Relaxed structures: Sc2Si2O7

One point defect at a time was put into Sc2Si2O7: O vacancy (site 3 of 3); Si-on-Sc antisite. The perfect cell has 33 atoms. Its lattice was held, and the atoms relaxed.

A neutral O vacancy (site 3 of 3) in Sc2Si2O7 (C2/m), 33-atom cell, relaxed in PBE (GPAW):
32
Lattice="-5.505 0 -4.6156 -4.3271 4.2943 4.6377 4.3271 4.2943 -4.6377" pbc="T T T"
Si -0.112 4.294 -7.373
O -1.697 4.294 -6.984
Si -3.264 4.294 -6.512
O 0.652 4.294 -5.911
O -3.528 2.937 -5.598
O -3.528 5.651 -5.598
Sc -2.223 1.668 -4.624
Sc -2.223 6.921 -4.624
O -4.122 1.359 -3.626
O -0.914 2.938 -3.64
O -0.914 5.65 -3.64
O -4.122 7.23 -3.626
O -5.101 4.294 -3.32
O 1.433 4.294 -3.339
Si -1.181 4.294 -2.727
O -2.746 4.294 -2.254
Si -4.33 4.294 -1.859
O -0.372 4.294 -1.277
O -6.982 4.294 -1.228
O -1.331 1.351 -0.984
O -1.331 7.238 -0.984
O -4.615 2.941 -0.939
O -4.615 5.647 -0.939
Sc -3.24 1.634 0.002
Sc -0.015 2.647 -0.004
Sc -0.015 5.942 -0.004
Sc -3.24 6.955 0.002
O -1.936 2.933 1.007
O -1.936 5.655 1.007
Si -2.26 4.294 1.911
O -3.856 4.294 2.245
Si -5.504 4.294 2.586

A neutral Si-on-Sc antisite in Sc2Si2O7 (C2/m), 33-atom cell, relaxed in PBE (GPAW):
{"group": "C2", "cell": {"a": 12.686, "b": 8.589, "c": 7.184, "beta": 93.04}, "sites": [["O", "2a", 0, 0.1177, 0], ["O", "4c", 0.0028, 0.5333, 0.2788], ["O", "4c", 0.0373, 0.8422, 0.6733], ["O", "4c", 0.0532, 0.1506, 0.6539], ["O", "4c", 0.1106, 0.6977, 0.9984], ["O", "4c", 0.1306, 0.0014, 0.3992], ["O", "4c", 0.1511, 0.3242, 0.3858], ["O", "4c", 0.1563, 0.3228, 0.9345], ["O", "4c", 0.1881, 0.012, 0.9337], ["O", "4c", 0.1965, 0.6146, 0.6957], ["O", "4c", 0.228, 0.6716, 0.3447], ["Sc", "2b", 0, 0.3663, 0.5], ["Sc", "4c", 0.1557, 0.4945, 0.1659], ["Sc", "4c", 0.1916, 0.8645, 0.1649], ["Si", "2b", 0, 0.9787, 0.5], ["Si", "4c", 0.0809, 0.6795, 0.7701], ["Si", "4c", 0.1025, 0.1515, 0.8762], ["Si", "4c", 0.2092, 0.1583, 0.4484]]}
